Relaxed structures: Mn2RuSi

One point defect at a time was put into Mn2RuSi: Si vacancy; Ru-on-Si antisite; Mn vacancy (next to 4 Mn and 4 Si). The perfect cell has 32 atoms. Its lattice was held, and the atoms relaxed.

Mn2RuSi (F-43m), spin-polarized, relaxed in PBEsol (VASP) (doubtful):
{"group": "F-43m", "cell": {"a": 5.717}, "sites": [["Mn", "4a", 0, 0, 0], ["Mn", "4d", 0.25, 0.25, 0.75], ["Ru", "4b", 0, 0, 0.5], ["Si", "4c", 0.25, 0.25, 0.25]]}

A neutral Si vacancy in Mn2RuSi (F-43m), 32-atom cell, spin-polarized, relaxed in PBEsol (VASP) (doubtful):
{"group": "F-43m", "cell": {"a": 11.434}, "sites": [["Mn", "4c", 0.25, 0.25, 0.25], ["Mn", "4d", 0.25, 0.25, 0.75], ["Mn", "16e", 0.1229, 0.1229, 0.1229], ["Mn", "16e", 0.1244, 0.1244, 0.6244], ["Mn", "24f", 0, 0, 0.2466], ["Ru", "16e", 0.1245, 0.1245, 0.3755], ["Ru", "16e", 0.1246, 0.1246, 0.8754], ["Si", "4b", 0, 0, 0.5], ["Si", "24g", 0.0009, 0.25, 0.75]]}

A neutral Ru-on-Si antisite in Mn2RuSi (F-43m), 32-atom cell, spin-polarized, relaxed in PBEsol (VASP) (doubtful):
{"group": "F-43m", "cell": {"a": 11.434}, "sites": [["Mn", "4c", 0.25, 0.25, 0.25], ["Mn", "4d", 0.25, 0.25, 0.75], ["Mn", "16e", 0.1241, 0.1241, 0.6241], ["Mn", "16e", 0.1265, 0.1265, 0.1265], ["Mn", "24f", 0, 0, 0.2458], ["Ru", "4a", 0, 0, 0], ["Ru", "16e", 0.1245, 0.1245, 0.3755], ["Ru", "16e", 0.1295, 0.1295, 0.8705], ["Si", "4b", 0, 0, 0.5], ["Si", "24g", 0.0013, 0.25, 0.25]]}

A neutral Mn vacancy (next to 4 Mn and 4 Si) in Mn2RuSi (F-43m), 32-atom cell, spin-polarized, relaxed in PBEsol (VASP) (doubtful):
{"group": "F-43m", "cell": {"a": 11.434}, "sites": [["Mn", "4d", 0.25, 0.25, 0.75], ["Mn", "16e", 0.1242, 0.1242, 0.8758], ["Mn", "16e", 0.1284, 0.1284, 0.3716], ["Mn", "24f", 0, 0, 0.2494], ["Ru", "4a", 0, 0, 0], ["Ru", "4b", 0, 0, 0.5], ["Ru", "24g", 0.0029, 0.25, 0.75], ["Si", "16e", 0.1243, 0.1243, 0.6243], ["Si", "16e", 0.1283, 0.1283, 0.1283]]}
